Crystal record: BaSbTe2F (P4/mmm)

BaSbTe2F was modelled from BaScTe2F (P4/mmm) by replacing Sc by Sb.

r2SCAN: meta-GGA DFT (VASP), gave the structure
PBEsol: plane-wave DFT (VASP), relaxed for itself
PET-MAD-S 1.6: machine-learned potential, relaxed for itself
LDA: plane-wave DFT (GPAW), relaxed for itself

Computing times, on virtual CPUs of a shared Intel Xeon server
Method | k-points | One run
r2SCAN (VASP) | 7×7×9 | not given
PBEsol (VASP) | 7×7×9 | not given
LDA (GPAW) | 7×7×9 | 85 s on 2 CPUs
r2SCAN+rVV10 (VASP) | 7×7×9 | not given
TASK (VASP) | 7×7×9 | not given
HSE06 (VASP) | 6×6×8 | not given
HSEsol (VASP) | 4×4×5 | not given
PET-MAD-S 1.6 | n/a | under 1 s on 1 CPU
One run is the wall time to compute the 5-atom cell from scratch, at fixed geometry with those k-points, plus any analysis of its bands, orbitals and charges, which differs between methods. HSE06 (VASP) takes its exact exchange from every second k-point along each axis.

A machine-learned potential finds that this structure, once disturbed, distorts and gains at least 25 meV per atom. The density of states is a broadened average over interpolated bands, and can be 20% or more from the value at the Fermi level itself.

The crystal is tetragonal (P4/mmm). Its primitive cell in POSCAR format:
BaSbTe2F
1.0
5.9468 0 0
0 5.9468 0
0 0 4.4664
F Sb Te Ba
1 1 2 1
Direct
0.5 0.5 0
0.5 0.5 0.5
0 0.5 0.5
0.5 0 0.5
0 0 0

Property | Method and value
Formation energy (eV/atom) | r2SCAN gives −1.486, PBEsol gives −1.314, PET-MAD-S 1.6 gives −1.482, LDA gives −1.352
Volume per atom (Å³) | r2SCAN gives 31.59, PBEsol gives 30.71, PET-MAD-S 1.6 gives 31.38, LDA gives 29.78
Bulk modulus (GPa) | r2SCAN gives 48, PBEsol gives 49, PET-MAD-S 1.6 gives 47
Density of states at E_F (states/eV per atom) | r2SCAN gives 0.00, PBEsol gives 0.03, LDA gives 0.05
Shear modulus (GPa) | r2SCAN gives 24, PBEsol gives 24, PET-MAD-S 1.6 gives 24
Debye temperature from elasticity (K) | r2SCAN gives 219, PBEsol gives 215, PET-MAD-S 1.6 gives 215

It has no band gap in r2SCAN. It has none in HSE06 either.

At 0 K, PET-MAD-S 1.6 finds it unstable, with imaginary vibration at the zone centre (down to 86i cm⁻¹).